Relaxed structures: Al2NP

In Al2NP, one Al atom in 14 (4-fold site) was replaced by Mg, Ga or Pb. All runs used one cell of 28 atoms, in which the atoms and the lattice relaxed.

Al2NP (R3m), relaxed in PBE (VASP):
{"group": "R3m", "cell": {"a": 3.48, "c": 17.481}, "sites": [["Al", "3a", 0, 0, 0.0152], ["Al", "3a", 0, 0, 0.4878], ["N", "3a", 0, 0, 0.1245], ["P", "3a", 0, 0, 0.6225]]}

Mg substituting for Al (4-fold site) in Al2NP (R3m), 1 in 14, spin-polarized, relaxed in PBE (VASP):
{"group": "R3", "cell": {"a": 9.113, "c": 17.812}, "sites": [["Al", "3a", 0, 0, 0.4865], ["Al", "9b", 0.0464, 0.2349, 0.1569], ["Al", "9b", 0.0529, 0.2414, 0.6826], ["Al", "9b", 0.1419, 0.7176, 0.0157], ["Al", "9b", 0.1427, 0.7153, 0.486], ["Mg", "3a", 0, 0, 0.0222], ["N", "3a", 0, 0, 0.1355], ["N", "9b", 0.0505, 0.2399, 0.7899], ["N", "9b", 0.1435, 0.7161, 0.1232], ["P", "3a", 0, 0, 0.6214], ["P", "9b", 0.05, 0.2407, 0.2901], ["P", "9b", 0.1412, 0.7141, 0.617]]}

Ga substituting for Al (4-fold site) in Al2NP (R3m), 1 in 14, relaxed in PBE (VASP):
{"group": "R3", "cell": {"a": 9.211, "c": 17.504}, "sites": [["Al", "3a", 0, 0, 0.4878], ["Al", "9b", 0.0468, 0.2373, 0.6822], ["Al", "9b", 0.0472, 0.2366, 0.1544], ["Al", "9b", 0.1426, 0.7144, 0.4877], ["Al", "9b", 0.1434, 0.7137, 0.0155], ["Ga", "3a", 0, 0, 0.0115], ["N", "3a", 0, 0, 0.1266], ["N", "9b", 0.0479, 0.238, 0.7913], ["N", "9b", 0.1429, 0.7145, 0.1245], ["P", "3a", 0, 0, 0.6224], ["P", "9b", 0.0471, 0.2383, 0.2893], ["P", "9b", 0.1399, 0.7149, 0.6223]]}

Pb substituting for Al (4-fold site) in Al2NP (R3m), 1 in 14, relaxed in PBE (VASP):
{"group": "R3", "cell": {"a": 9.267, "c": 17.759}, "sites": [["Al", "3a", 0, 0, 0.5116], ["Al", "9b", 0.0438, 0.8124, 0.6497], ["Al", "9b", 0.0476, 0.8079, 0.182], ["Al", "9b", 0.1418, 0.433, 0.9823], ["Al", "9b", 0.1424, 0.4283, 0.5102], ["N", "3a", 0, 0, 0.8648], ["N", "9b", 0.0491, 0.811, 0.5423], ["N", "9b", 0.1439, 0.4287, 0.8748], ["P", "3a", 0, 0, 0.3769], ["P", "9b", 0.0544, 0.7848, 0.0496], ["P", "9b", 0.1385, 0.4286, 0.3761], ["Pb", "3a", 0, 0, 0.9955]]}
